Relaxed structures: Hf3Mn2Ag

Hydrostatic pressure was applied to Hf3Mn2Ag. The atoms and the lattice relaxed at each pressure.

Hf3Mn2Ag (P4/mmm), relaxed in LDA (our DFT code):
{"group": "P4/mmm", "cell": {"a": 3.084, "c": 10.105}, "sites": [["Ag", "1d", 0.5, 0.5, 0.5], ["Hf", "1a", 0, 0, 0], ["Hf", "2g", 0, 0, 0.3011], ["Mn", "2h", 0.5, 0.5, 0.1587]]}

Hf3Mn2Ag (P4/mmm), relaxed in OFR2 (VASP):
{"group": "P4/mmm", "cell": {"a": 3.132, "c": 10.151}, "sites": [["Ag", "1d", 0.5, 0.5, 0.5], ["Hf", "1a", 0, 0, 0], ["Hf", "2g", 0, 0, 0.3011], ["Mn", "2h", 0.5, 0.5, 0.1597]]}

Hf3Mn2Ag (P4/mmm), relaxed in r2SCAN+rVV10 (our DFT code):
{"group": "P4/mmm", "cell": {"a": 3.15, "c": 10.149}, "sites": [["Ag", "1d", 0.5, 0.5, 0.5], ["Hf", "1a", 0, 0, 0], ["Hf", "2g", 0, 0, 0.3017], ["Mn", "2h", 0.5, 0.5, 0.1605]]}

Hf3Mn2Ag (P4/mmm), relaxed in HSE06 (our DFT code):
{"group": "P4/mmm", "cell": {"a": 3.187, "c": 10.17}, "sites": [["Ag", "1d", 0.5, 0.5, 0.5], ["Hf", "1a", 0, 0, 0], ["Hf", "2g", 0, 0, 0.3002], ["Mn", "2h", 0.5, 0.5, 0.1613]]}

Hf3Mn2Ag (P4/mmm), relaxed in HSEsol (our DFT code):
{"group": "P4/mmm", "cell": {"a": 3.154, "c": 10.063}, "sites": [["Ag", "1d", 0.5, 0.5, 0.5], ["Hf", "1a", 0, 0, 0], ["Hf", "2g", 0, 0, 0.3009], ["Mn", "2h", 0.5, 0.5, 0.1613]]}

Hf3Mn2Ag (P4/mmm), at 5 GPa, relaxed in r2SCAN (VASP):
{"group": "P4/mmm", "cell": {"a": 3.127, "c": 10.045}, "sites": [["Ag", "1d", 0.5, 0.5, 0.5], ["Hf", "1a", 0, 0, 0], ["Hf", "2g", 0, 0, 0.3024], ["Mn", "2h", 0.5, 0.5, 0.1607]]}

Hf3Mn2Ag (P4/mmm), at 5 GPa, relaxed in PBEsol (VASP):
{"group": "P4/mmm", "cell": {"a": 3.087, "c": 10.06}, "sites": [["Ag", "1d", 0.5, 0.5, 0.5], ["Hf", "1a", 0, 0, 0], ["Hf", "2g", 0, 0, 0.3023], ["Mn", "2h", 0.5, 0.5, 0.1593]]}

Hf3Mn2Ag (P4/mmm), at 5 GPa, relaxed in LDA (our DFT code):
{"group": "P4/mmm", "cell": {"a": 3.057, "c": 9.987}, "sites": [["Ag", "1d", 0.5, 0.5, 0.5], ["Hf", "1a", 0, 0, 0], ["Hf", "2g", 0, 0, 0.3025], ["Mn", "2h", 0.5, 0.5, 0.1589]]}

Hf3Mn2Ag (P4/mmm), at 5 GPa, relaxed in OFR2 (VASP):
{"group": "P4/mmm", "cell": {"a": 3.105, "c": 10.014}, "sites": [["Ag", "1d", 0.5, 0.5, 0.5], ["Hf", "1a", 0, 0, 0], ["Hf", "2g", 0, 0, 0.3029], ["Mn", "2h", 0.5, 0.5, 0.1604]]}

Hf3Mn2Ag (P4/mmm), at 5 GPa, relaxed in r2SCAN+rVV10 (our DFT code):
{"group": "P4/mmm", "cell": {"a": 3.121, "c": 10.021}, "sites": [["Ag", "1d", 0.5, 0.5, 0.5], ["Hf", "1a", 0, 0, 0], ["Hf", "2g", 0, 0, 0.3032], ["Mn", "2h", 0.5, 0.5, 0.1609]]}

Hf3Mn2Ag (P4/mmm), at 5 GPa, relaxed in HSE06 (our DFT code):
{"group": "P4/mmm", "cell": {"a": 3.156, "c": 10.027}, "sites": [["Ag", "1d", 0.5, 0.5, 0.5], ["Hf", "1a", 0, 0, 0], ["Hf", "2g", 0, 0, 0.3021], ["Mn", "2h", 0.5, 0.5, 0.1618]]}

Hf3Mn2Ag (P4/mmm), at 5 GPa, relaxed in HSEsol (our DFT code):
{"group": "P4/mmm", "cell": {"a": 3.125, "c": 9.936}, "sites": [["Ag", "1d", 0.5, 0.5, 0.5], ["Hf", "1a", 0, 0, 0], ["Hf", "2g", 0, 0, 0.3025], ["Mn", "2h", 0.5, 0.5, 0.1617]]}

Hf3Mn2Ag (P4/mmm), at 10 GPa, relaxed in r2SCAN (VASP):
{"group": "P4/mmm", "cell": {"a": 3.099, "c": 9.944}, "sites": [["Ag", "1d", 0.5, 0.5, 0.5], ["Hf", "1a", 0, 0, 0], ["Hf", "2g", 0, 0, 0.3035], ["Mn", "2h", 0.5, 0.5, 0.1607]]}

Hf3Mn2Ag (P4/mmm), at 10 GPa, relaxed in PBEsol (VASP):
{"group": "P4/mmm", "cell": {"a": 3.061, "c": 9.949}, "sites": [["Ag", "1d", 0.5, 0.5, 0.5], ["Hf", "1a", 0, 0, 0], ["Hf", "2g", 0, 0, 0.3035], ["Mn", "2h", 0.5, 0.5, 0.1594]]}

Hf3Mn2Ag (P4/mmm), at 10 GPa, relaxed in LDA (our DFT code):
{"group": "P4/mmm", "cell": {"a": 3.033, "c": 9.888}, "sites": [["Ag", "1d", 0.5, 0.5, 0.5], ["Hf", "1a", 0, 0, 0], ["Hf", "2g", 0, 0, 0.3035], ["Mn", "2h", 0.5, 0.5, 0.159]]}

Hf3Mn2Ag (P4/mmm), at 10 GPa, relaxed in OFR2 (VASP):
{"group": "P4/mmm", "cell": {"a": 3.08, "c": 9.895}, "sites": [["Ag", "1d", 0.5, 0.5, 0.5], ["Hf", "1a", 0, 0, 0], ["Hf", "2g", 0, 0, 0.3045], ["Mn", "2h", 0.5, 0.5, 0.1611]]}

Hf3Mn2Ag (P4/mmm), at 10 GPa, relaxed in r2SCAN+rVV10 (our DFT code):
{"group": "P4/mmm", "cell": {"a": 3.095, "c": 9.912}, "sites": [["Ag", "1d", 0.5, 0.5, 0.5], ["Hf", "1a", 0, 0, 0], ["Hf", "2g", 0, 0, 0.3044], ["Mn", "2h", 0.5, 0.5, 0.1612]]}

Hf3Mn2Ag (P4/mmm), at 10 GPa, relaxed in HSE06 (our DFT code):
{"group": "P4/mmm", "cell": {"a": 3.128, "c": 9.911}, "sites": [["Ag", "1d", 0.5, 0.5, 0.5], ["Hf", "1a", 0, 0, 0], ["Hf", "2g", 0, 0, 0.3035], ["Mn", "2h", 0.5, 0.5, 0.1621]]}

Hf3Mn2Ag (P4/mmm), at 10 GPa, relaxed in HSEsol (our DFT code):
{"group": "P4/mmm", "cell": {"a": 3.099, "c": 9.83}, "sites": [["Ag", "1d", 0.5, 0.5, 0.5], ["Hf", "1a", 0, 0, 0], ["Hf", "2g", 0, 0, 0.3037], ["Mn", "2h", 0.5, 0.5, 0.162]]}

Hf3Mn2Ag (P4/mmm), at 15 GPa, relaxed in r2SCAN (VASP):
{"group": "P4/mmm", "cell": {"a": 3.076, "c": 9.845}, "sites": [["Ag", "1d", 0.5, 0.5, 0.5], ["Hf", "1a", 0, 0, 0], ["Hf", "2g", 0, 0, 0.3046], ["Mn", "2h", 0.5, 0.5, 0.161]]}

Hf3Mn2Ag (P4/mmm), at 15 GPa, relaxed in PBEsol (VASP):
{"group": "P4/mmm", "cell": {"a": 3.038, "c": 9.855}, "sites": [["Ag", "1d", 0.5, 0.5, 0.5], ["Hf", "1a", 0, 0, 0], ["Hf", "2g", 0, 0, 0.3044], ["Mn", "2h", 0.5, 0.5, 0.1595]]}

Hf3Mn2Ag (P4/mmm), at 15 GPa, relaxed in LDA (our DFT code):
{"group": "P4/mmm", "cell": {"a": 3.011, "c": 9.803}, "sites": [["Ag", "1d", 0.5, 0.5, 0.5], ["Hf", "1a", 0, 0, 0], ["Hf", "2g", 0, 0, 0.3043], ["Mn", "2h", 0.5, 0.5, 0.159]]}

Hf3Mn2Ag (P4/mmm), at 15 GPa, relaxed in OFR2 (VASP):
{"group": "P4/mmm", "cell": {"a": 3.057, "c": 9.804}, "sites": [["Ag", "1d", 0.5, 0.5, 0.5], ["Hf", "1a", 0, 0, 0], ["Hf", "2g", 0, 0, 0.3054], ["Mn", "2h", 0.5, 0.5, 0.1613]]}

Hf3Mn2Ag (P4/mmm), at 15 GPa, relaxed in r2SCAN+rVV10 (our DFT code):
{"group": "P4/mmm", "cell": {"a": 3.071, "c": 9.821}, "sites": [["Ag", "1d", 0.5, 0.5, 0.5], ["Hf", "1a", 0, 0, 0], ["Hf", "2g", 0, 0, 0.3053], ["Mn", "2h", 0.5, 0.5, 0.1613]]}

Hf3Mn2Ag (P4/mmm), at 15 GPa, relaxed in HSE06 (our DFT code):
{"group": "P4/mmm", "cell": {"a": 3.103, "c": 9.813}, "sites": [["Ag", "1d", 0.5, 0.5, 0.5], ["Hf", "1a", 0, 0, 0], ["Hf", "2g", 0, 0, 0.3045], ["Mn", "2h", 0.5, 0.5, 0.1623]]}

Hf3Mn2Ag (P4/mmm), at 15 GPa, relaxed in HSEsol (our DFT code):
{"group": "P4/mmm", "cell": {"a": 3.075, "c": 9.74}, "sites": [["Ag", "1d", 0.5, 0.5, 0.5], ["Hf", "1a", 0, 0, 0], ["Hf", "2g", 0, 0, 0.3046], ["Mn", "2h", 0.5, 0.5, 0.1622]]}

Hf3Mn2Ag (P4/mmm), at 15 GPa, relaxed in vdW-DF2 (SIESTA):
{"group": "P4/mmm", "cell": {"a": 3.132, "c": 10.161}, "sites": [["Ag", "1d", 0.5, 0.5, 0.5], ["Hf", "1a", 0, 0, 0], ["Hf", "2g", 0, 0, 0.3023], ["Mn", "2h", 0.5, 0.5, 0.1597]]}
